Relaxed structures: BaCaSeTe

Superlattices of BaCaSeTe and BaCaSTe were built with (010) interfaces. Each has n planes of Se and then n of S, and n was varied. Indices refer to the conventional cell of the ordered crystal (P21/m). Each stands free: its atoms and lattice relaxed, so the two kinds of layer share one in-plane lattice. The two pure crystals are given unstrained, in the same structure.

BaCaSeTe (P21/m), relaxed in PBEsol (VASP):
{"group": "P2_1/m", "cell": {"a": 7.862, "b": 4.526, "c": 7.867, "beta": 109.32}, "sites": [["Ba", "2e", 0.0057, 0.75, 0.763], ["Ca", "2e", 0.496, 0.75, 0.2303], ["Se", "2e", 0.2755, 0.25, 0.0084], ["Te", "2e", 0.2764, 0.75, 0.5081]]}

Ba2Ca2SeSTe2 (Pm), 1 + 1 superlattice, relaxed in PBEsol (VASP):
{"group": "Pm", "cell": {"a": 7.788, "b": 4.479, "c": 7.805, "beta": 109.24}, "sites": [["Ba", "1a", 0.9822, 0, 0.9793], ["Ba", "1b", 0.9966, 0.5, 0.5131], ["Ca", "1a", 0.4851, 0, 0.5196], ["Ca", "1b", 0.4754, 0.5, 0.969], ["S", "1a", 0.2602, 0, 0.7524], ["Se", "1b", 0.7081, 0.5, 0.7362], ["Te", "1a", 0.709, 0, 0.237], ["Te", "1b", 0.2621, 0.5, 0.2529]]}

Ba2Ca2SeSTe2 (P-1), 2 + 2 superlattice, relaxed in PBEsol (VASP):
{"group": "P-1", "cell": {"a": 7.786, "b": 7.806, "c": 8.961, "alpha": 89.98, "beta": 89.97, "gamma": 70.74}, "sites": [["Ba", "2i", 0.004, 0.7313, 0.8779], ["Ba", "2i", 0.0107, 0.7349, 0.3719], ["Ca", "2i", 0.4921, 0.2728, 0.3698], ["Ca", "2i", 0.4977, 0.2782, 0.8802], ["S", "2i", 0.2765, 0.4924, 0.1235], ["Se", "2i", 0.2763, 0.4909, 0.6261], ["Te", "2i", 0.2761, 0.9914, 0.8753], ["Te", "2i", 0.2767, 0.9929, 0.3747]]}

BaCaSTe (P21/m), relaxed in PBEsol (VASP):
{"group": "P2_1/m", "cell": {"a": 7.711, "b": 4.431, "c": 7.742, "beta": 109.17}, "sites": [["Ba", "2e", 0.0092, 0.75, 0.771], ["Ca", "2e", 0.4939, 0.75, 0.2195], ["S", "2e", 0.2772, 0.25, 0.008], ["Te", "2e", 0.2765, 0.75, 0.5075]]}
